Trigonal Cs2BaHfS4 from first principles

The starting structure is that of CsTmS2 (P6_3/mmc), with Tm replaced by equal parts of Ba and Hf in one ordered arrangement.

Method
We optimised the atoms and lattice with plane-wave PBE in VASP, keeping the symmetry. We then ran r2SCAN (GPAW) on the result. For comparison we relaxed it with the machine-learned potential PET-OMat-S.

Computing times, on virtual CPUs of a shared server
Method | k-points | One run
PBE (VASP) | 11×11×2 | not given
r2SCAN (GPAW) | 11×11×2 | 4 min on 8 CPUs
HSE06 (VASP) | 6×6×1 | not given
PET-OMat-S | n/a | under 1 s on 1 CPU
One run is the wall time to compute the 8-atom cell from scratch, at fixed geometry with those k-points, plus any analysis of its bands, orbitals and charges, which differs between methods.

The density of states is a broadened average over interpolated bands, and can be 20% or more from the value at the Fermi level itself. The formation energy's elemental references include the S8 molecule.

Structure
data_Cs2BaHfS4
_symmetry_space_group_name_H-M 'P-3m1'
_symmetry_Int_Tables_number 164
_cell_length_a 4.09
_cell_length_b 4.09
_cell_length_c 17.177
_cell_angle_alpha 90
_cell_angle_beta 90
_cell_angle_gamma 120
loop_
_atom_site_label
_atom_site_fract_x
_atom_site_fract_y
_atom_site_fract_z
S1 0.3333 0.6667 0.0747
S2 0.3333 0.6667 0.3827
Cs1 0.6667 0.3333 0.252
Ba1 0 0 0.5
Hf1 0 0 0

Properties
Formation energy (eV/atom): PBE gives −1.271, PET-OMat-S gives −1.289
Volume per atom (Å³): PBE gives 31.11, PET-OMat-S gives 31.16
Bulk modulus (GPa): PET-OMat-S gives 24
Density of states at E_F (states/eV per atom): PBE gives 0.82, r2SCAN gives 0.68

It has no band gap in PBE, and the states at the Fermi level are mainly S p and Hf d.

Stability
At 0 K, PET-OMat-S finds no imaginary vibration in a supercell of 32 atoms.